Relaxed structures: Ca2N

One point defect at a time was put into Ca2N: N vacancy; O interstitial. The perfect cell has 36 atoms. Its lattice was held, and the atoms relaxed.

Ca2N (R-3m), relaxed in r2SCAN:
{"group": "R-3m", "cell": {"a": 3.591, "c": 19.304}, "sites": [["Ca", "6c", 0, 0, 0.2688], ["N", "3a", 0, 0, 0]]}

A neutral N vacancy in Ca2N (R-3m), 36-atom cell, relaxed in r2SCAN:
{"group": "C2/m", "cell": {"a": 16.526, "b": 10.774, "c": 12.441, "beta": 128.85}, "sites": [["Ca", "4i", 0.0967, 0.5, 0.1645], ["Ca", "4i", 0.0992, 0.5, 0.6659], ["Ca", "4i", 0.0997, 0, 0.4166], ["Ca", "4i", 0.1031, 0, 0.9055], ["Ca", "8j", 0.0961, 0.3347, 0.4143], ["Ca", "8j", 0.0974, 0.1669, 0.6629], ["Ca", "8j", 0.0996, 0.3326, 0.9168], ["Ca", "8j", 0.1034, 0.1795, 0.1764], ["N", "2c", 0, 0, 0.5], ["N", "4g", 0, 0.331, 0], ["N", "4h", 0, 0.3339, 0.5], ["N", "4i", 0.0024, 0.5, 0.7527], ["N", "8j", 0.0002, 0.1654, 0.2487]]}

A neutral N vacancy in Ca2N (R-3m), 36-atom cell, relaxed in PBEsol:
{"group": "C2/m", "cell": {"a": 16.324, "b": 10.672, "c": 12.323, "beta": 128.98}, "sites": [["Ca", "4i", 0.0982, 0.5, 0.1657], ["Ca", "4i", 0.1002, 0.5, 0.6668], ["Ca", "4i", 0.101, 0, 0.4178], ["Ca", "4i", 0.104, 0, 0.9067], ["Ca", "8j", 0.0976, 0.3345, 0.4154], ["Ca", "8j", 0.0987, 0.1669, 0.6641], ["Ca", "8j", 0.1008, 0.3326, 0.9177], ["Ca", "8j", 0.1044, 0.1792, 0.177], ["N", "2c", 0, 0, 0.5], ["N", "4g", 0, 0.3308, 0], ["N", "4h", 0, 0.3339, 0.5], ["N", "4i", 0.0021, 0.5, 0.7526], ["N", "8j", 0.0003, 0.1652, 0.2485]]}

A neutral O interstitial in Ca2N (R-3m), 36-atom cell, relaxed in r2SCAN:
{"group": "C2/m", "cell": {"a": 16.526, "b": 10.774, "c": 12.441, "beta": 128.85}, "sites": [["Ca", "4i", 0.1349, 0, 0.957], ["Ca", "4i", 0.1514, 0.5, 0.2089], ["Ca", "4i", 0.1543, 0, 0.4668], ["Ca", "4i", 0.1631, 0.5, 0.7179], ["Ca", "8j", 0.1362, 0.1573, 0.1922], ["Ca", "8j", 0.1588, 0.3391, 0.9615], ["Ca", "8j", 0.1588, 0.3336, 0.4685], ["Ca", "8j", 0.1591, 0.1694, 0.7156], ["N", "4i", 0.2411, 0, 0.3675], ["N", "4i", 0.2475, 0, 0.873], ["N", "8j", 0.2413, 0.1658, 0.1183], ["N", "8j", 0.2467, 0.3338, 0.372], ["O", "2a", 0, 0, 0]]}

A neutral O interstitial in Ca2N (R-3m), 36-atom cell, relaxed in PBEsol:
{"group": "C2/m", "cell": {"a": 16.324, "b": 10.672, "c": 12.323, "beta": 128.98}, "sites": [["Ca", "4i", 0.1346, 0, 0.9561], ["Ca", "4i", 0.15, 0.5, 0.2078], ["Ca", "4i", 0.1534, 0, 0.4657], ["Ca", "4i", 0.1613, 0.5, 0.7165], ["Ca", "8j", 0.1357, 0.1575, 0.1919], ["Ca", "8j", 0.1572, 0.3387, 0.9604], ["Ca", "8j", 0.1572, 0.3335, 0.4672], ["Ca", "8j", 0.1578, 0.1693, 0.7145], ["N", "4i", 0.2418, 0, 0.3681], ["N", "4i", 0.2477, 0, 0.8731], ["N", "8j", 0.2419, 0.1659, 0.1186], ["N", "8j", 0.2466, 0.3338, 0.3719], ["O", "2a", 0, 0, 0]]}
